Cubic CaIn3 from first principles

This crystal was modelled from CaMg3 (I4/mmm) by replacing Mg by In.

Method
The geometry is from r2SCAN (VASP, 520 eV cutoff) under symmetry constraints. Values from PBEsol (VASP), the machine-learned potential PET-OMAD-S and MS-B86bl (VASP) follow a separate relaxation.

Computing times, on virtual CPUs of a shared Intel Xeon server
Method | k-points | One run
r2SCAN (VASP) | 9×9×9 | 2.7 min on 1 CPU
PBEsol (VASP) | 9×9×9 | 42 s on 1 CPU
MS-B86bl (VASP) | 9×9×9 | 3.3 min on 1 CPU
HSE06 (VASP) | 8×8×8 | 7.1 min on 16 CPUs
PET-OMAD-S | n/a | under 1 s on 1 CPU
One run is the wall time to compute the 4-atom cell from scratch, at fixed geometry with those k-points, plus any analysis of its bands, orbitals and charges, which differs between methods. HSE06 (VASP) takes its exact exchange from every second k-point along each axis.

A machine-learned potential finds that this structure, once disturbed, distorts and gains at least 54 meV per atom. The Fermi velocity is from interpolated bands, which at times puts it 10 to 20% too low. MS-B86bl is a meta-GGA “made simple”, meant for molecules on metals. The density of states is a broadened average over interpolated bands, and can be 20% or more from the value at the Fermi level itself.

Properties
Property | Method and value
Formation energy (eV/atom) | r2SCAN gives −0.277, PBEsol gives −0.253, PET-OMAD-S gives −0.253, MS-B86bl gives −0.248
Volume per atom (Å³) | r2SCAN gives 26.80, PBEsol gives 26.01, PET-OMAD-S gives 25.97, MS-B86bl gives 27.42
Density of states at E_F (states/eV per atom) | r2SCAN gives 0.53, PBEsol gives 0.55, MS-B86bl gives 0.56
Highest phonon at Γ (cm⁻¹) | PBEsol gives 157, PET-OMAD-S gives 154
Mean Fermi velocity (10⁵ m/s) | r2SCAN gives 9.6, PBEsol gives 9.0, MS-B86bl gives 9.0

It has no band gap in r2SCAN. It has none in HSE06 either. With 12×12×12 k-points in place of 9×9×9, r2SCAN gives a density of states at E_F of 0.46 states/eV per atom and a mean Fermi velocity of 10.8 × 10⁵ m/s.

Stability
At 0 K, PBEsol finds almost no stiffness against one strain.

Structure
The crystal is cubic (Fm-3m). Its primitive cell in extended XYZ format, in Å:
4
Lattice="-2.6662 2.6662 3.7706 2.6662 -2.6662 3.7706 2.6662 2.6662 -3.7706" pbc="T T T"
In 0 0 3.771
In 0 2.666 1.885
In 2.666 0 1.885
Ca 0 0 0